Relaxed structures: PtSb2

Films of PtSb2 with (111) faces were cut to different thicknesses. Each has the bulk's composition, and bare surfaces. The in-plane lattice was held at the bulk's, and all atoms relaxed.

The (111) surface of PtSb2 (Pa-3), 3.7 Å film, relaxed in PBEsol (VASP) (doubtful: the cells may differ in a second way, such as a distortion that only some of them made, so their differences needn't come from the stated change):
12
Lattice="9.1348 0 0 -4.5674 7.911 0 0 0 15.7918" pbc="T T F"
Sb 2.284 1.318 6.989
Sb 6.851 1.318 6.989
Sb 0 5.274 6.989
Sb 4.567 5.274 6.989
Pt 0 2.637 7.896
Pt 4.567 2.637 7.896
Pt -2.284 6.592 7.896
Pt 2.284 6.592 7.896
Sb 0 0 8.803
Sb 4.567 0 8.803
Sb -2.284 3.955 8.803
Sb 2.284 3.955 8.803

The (111) surface of PtSb2 (Pa-3), 7.5 Å film, relaxed in PBEsol (VASP) (doubtful: the cell's symmetry or starting geometry may have kept it from a lower structure):
24
Lattice="9.1348 0 0 -4.5674 7.911 0 0 0 19.521" pbc="T T F"
Sb 3.738 0.386 6.55
Sb 6.932 3.044 6.55
Sb 3.033 4.481 6.55
Sb 0 5.274 7.28
Pt 4.567 2.637 7.801
Pt -0.085 2.634 8.032
Pt 2.329 6.52 8.032
Pt -2.244 6.668 8.032
Sb 0 0 8.29
Sb 5.689 0.642 9.191
Sb 2.278 2.663 9.191
Sb 5.734 4.606 9.191
Sb -1.167 3.305 10.33
Sb 2.289 5.248 10.33
Sb -1.122 7.269 10.33
Sb 0 0 11.231
Pt 6.811 1.243 11.489
Pt 2.239 1.391 11.489
Pt 4.653 5.277 11.489
Pt 0 5.274 11.72
Sb 4.567 2.637 12.241
Sb 1.535 3.43 12.971
Sb -2.364 4.867 12.971
Sb 0.83 7.525 12.971

The (111) surface of PtSb2 (Pa-3), 11.2 Å film, relaxed in PBEsol (VASP) (doubtful: the cells may differ in a second way, such as a distortion that only some of them made, so their differences needn't come from the stated change):
36
Lattice="9.1348 0 0 -4.5674 7.911 0 0 0 23.2502" pbc="T T F"
Sb 2.544 1.17 6.81
Sb 6.85 1.618 6.81
Sb 4.309 5.123 6.81
Sb 0 5.274 7.277
Pt 0.046 2.601 7.881
Pt 4.567 2.637 7.924
Pt -2.338 6.57 7.881
Pt 2.291 6.651 7.881
Sb 0 0 8.359
Sb 5.655 0.626 9.342
Sb 2.282 2.701 9.342
Sb 5.765 4.585 9.342
Sb -1.033 3.264 10.194
Sb 2.257 5.385 10.194
Sb -1.224 7.174 10.194
Sb 0 0 11.197
Pt 2.284 1.318 11.625
Pt 6.851 1.318 11.625
Pt 0 5.274 11.625
Pt 4.567 5.274 11.625
Sb 4.567 2.637 12.053
Sb 1.224 3.374 13.056
Sb -2.257 5.163 13.056
Sb 1.033 7.284 13.056
Sb -1.088 2.011 13.909
Sb 3.369 5.963 13.909
Sb -2.282 7.847 13.909
Sb 4.567 2.637 14.891
Pt 0 0 15.326
Pt 4.521 0.036 15.369
Pt 6.843 3.897 15.369
Pt 2.338 3.978 15.369
Sb 0 5.274 15.974
Sb 6.853 1.019 16.441
Sb 2.024 1.467 16.441
Sb 4.826 5.425 16.441
